Relaxed structures: Sn3SiGe4

Biaxial strain was applied to Sn3SiGe4 in the (001) plane. Positive strain is tensile. The atoms and the rest of the lattice relaxed, so that the only stress is the imposed one.

Sn3SiGe4 (P-43m), -0.8% biaxial strain in the (001) plane, relaxed in PBE (GPAW):
{"group": "P-42m", "cell": {"a": 6.003, "c": 6.092}, "sites": [["Ge", "4n", 0.2627, 0.2627, 0.2627], ["Si", "1b", 0.5, 0.5, 0.5], ["Sn", "1c", 0, 0, 0.5], ["Sn", "2e", 0, 0.5, 0]]}

Sn3SiGe4 (P-43m), +0.8% biaxial strain in the (001) plane, relaxed in PBE (GPAW):
{"group": "P-42m", "cell": {"a": 6.1, "c": 6.011}, "sites": [["Ge", "4n", 0.2626, 0.2626, 0.2626], ["Si", "1b", 0.5, 0.5, 0.5], ["Sn", "1c", 0, 0, 0.5], ["Sn", "2e", 0, 0.5, 0]]}

Sn3SiGe4 (P-43m), +1.6% biaxial strain in the (001) plane, relaxed in PBE (GPAW):
{"group": "P-42m", "cell": {"a": 6.148, "c": 5.971}, "sites": [["Ge", "4n", 0.2626, 0.2626, 0.2626], ["Si", "1b", 0.5, 0.5, 0.5], ["Sn", "1c", 0, 0, 0.5], ["Sn", "2e", 0, 0.5, 0]]}

Sn3SiGe4 (P-43m), +1.6% biaxial strain in the (001) plane, other dimensions held, relaxed in PBE (GPAW):
{"group": "P-42m", "cell": {"a": 6.148, "c": 6.052}, "sites": [["Ge", "4n", 0.2625, 0.2625, 0.2625], ["Si", "1b", 0.5, 0.5, 0.5], ["Sn", "1c", 0, 0, 0.5], ["Sn", "2e", 0, 0.5, 0]]}
